Relaxed structures: WMoSSe3

A uniaxial stress strained WMoSSe3 along [11-20]. Positive strain is tensile. The atoms and the rest of the lattice relaxed, so that the only stress is the imposed one.

WMoSSe3 (P3m1), relaxed in PBE+D3(BJ) (VASP):
{"group": "P3m1", "cell": {"a": 3.246, "c": 25.205}, "sites": [["Mo", "1a", 0, 0, 0.3685], ["Mo", "1c", "2/3", "1/3", 0.6226], ["S", "1a", 0, 0, 0.1929], ["S", "1c", "2/3", "1/3", 0.3082], ["Se", "1a", 0, 0, 0.0643], ["Se", "1a", 0, 0, 0.5557], ["Se", "1a", 0, 0, 0.6896], ["Se", "1c", "2/3", "1/3", 0.4359], ["Se", "1c", "2/3", "1/3", 0.8093], ["Se", "1c", "2/3", "1/3", 0.9442], ["W", "1a", 0, 0, 0.8768], ["W", "1c", "2/3", "1/3", 0.1321]]}

WMoSSe3 (P3m1), -1.6% uniaxial strain along [11-20], relaxed in PBE+D3(BJ) (VASP):
{"group": "Cm", "cell": {"a": 5.639, "b": 3.194, "c": 25.268, "beta": 90.0}, "sites": [["Mo", "2a", 0.3336, 0, 0.3774], ["Mo", "2a", 0.4997, 0.5, 0.6316], ["S", "2a", 0.0015, 0, 0.807], ["S", "2a", 0.3318, 0, 0.692], ["Se", "2a", 0.0014, 0, 0.9358], ["Se", "2a", 0.0016, 0, 0.3103], ["Se", "2a", 0.0016, 0, 0.4444], ["Se", "2a", 0.3317, 0, 0.0556], ["Se", "2a", 0.3317, 0, 0.1908], ["Se", "2a", 0.3319, 0, 0.5641], ["W", "2a", 0.3336, 0, 0.8678], ["W", "2a", 0.4997, 0.5, 0.1232]]}

WMoSSe3 (P3m1), -0.8% uniaxial strain along [11-20], relaxed in PBE+D3(BJ) (VASP):
{"group": "Cm", "cell": {"a": 5.631, "b": 3.22, "c": 25.236, "beta": 90.0}, "sites": [["Mo", "2a", 0.3335, 0, 0.3774], ["Mo", "2a", 0.4998, 0.5, 0.6316], ["S", "2a", 0.0008, 0, 0.8071], ["S", "2a", 0.3326, 0, 0.6919], ["Se", "2a", 0.0007, 0, 0.9357], ["Se", "2a", 0.0008, 0, 0.3104], ["Se", "2a", 0.0008, 0, 0.4444], ["Se", "2a", 0.3325, 0, 0.0557], ["Se", "2a", 0.3325, 0, 0.1908], ["Se", "2a", 0.3326, 0, 0.5641], ["W", "2a", 0.3335, 0, 0.8678], ["W", "2a", 0.4999, 0.5, 0.1232]]}

WMoSSe3 (P3m1), +0.8% uniaxial strain along [11-20], relaxed in PBE+D3(BJ) (VASP):
{"group": "Cm", "cell": {"a": 5.613, "b": 3.272, "c": 25.173, "beta": 90.0}, "sites": [["Mo", "2a", 0.1668, 0.5, 0.3774], ["Mo", "2a", 0.4998, 0.5, 0.6315], ["S", "2a", 0.0008, 0, 0.8072], ["S", "2a", 0.1659, 0.5, 0.6917], ["Se", "2a", 0.0008, 0, 0.9356], ["Se", "2a", 0.0008, 0, 0.3105], ["Se", "2a", 0.0008, 0, 0.4442], ["Se", "2a", 0.1658, 0.5, 0.0559], ["Se", "2a", 0.1658, 0.5, 0.1906], ["Se", "2a", 0.1659, 0.5, 0.5642], ["W", "2a", 0.1668, 0.5, 0.8679], ["W", "2a", 0.4998, 0.5, 0.1233]]}

WMoSSe3 (P3m1), +1.6% uniaxial strain along [11-20], relaxed in PBE+D3(BJ) (VASP):
{"group": "Cm", "cell": {"a": 5.604, "b": 3.298, "c": 25.142, "beta": 90.0}, "sites": [["Mo", "2a", 0.1669, 0.5, 0.3774], ["Mo", "2a", 0.4997, 0.5, 0.6315], ["S", "2a", 0.0016, 0, 0.8073], ["S", "2a", 0.1651, 0.5, 0.6917], ["Se", "2a", 0.0015, 0, 0.9355], ["Se", "2a", 0.0016, 0, 0.3106], ["Se", "2a", 0.0017, 0, 0.4442], ["Se", "2a", 0.165, 0.5, 0.056], ["Se", "2a", 0.165, 0.5, 0.1906], ["Se", "2a", 0.1651, 0.5, 0.5642], ["W", "2a", 0.167, 0.5, 0.8679], ["W", "2a", 0.4997, 0.5, 0.1233]]}

WMoSSe3 (P3m1), +1.6% uniaxial strain along [11-20], other dimensions held, relaxed in PBE+D3(BJ) (VASP):
{"group": "Cm", "cell": {"a": 5.622, "b": 3.298, "c": 25.205, "beta": 90.0}, "sites": [["Mo", "2a", 0.1669, 0.5, 0.6227], ["Mo", "2a", 0.4997, 0.5, 0.3685], ["S", "2a", 0.0013, 0, 0.1925], ["S", "2a", 0.1654, 0.5, 0.3086], ["Se", "2a", 0.0012, 0, 0.0646], ["Se", "2a", 0.0013, 0, 0.6892], ["Se", "2a", 0.0013, 0, 0.5561], ["Se", "2a", 0.1653, 0.5, 0.9438], ["Se", "2a", 0.1653, 0.5, 0.8096], ["Se", "2a", 0.1654, 0.5, 0.4356], ["W", "2a", 0.1669, 0.5, 0.1321], ["W", "2a", 0.4998, 0.5, 0.8767]]}
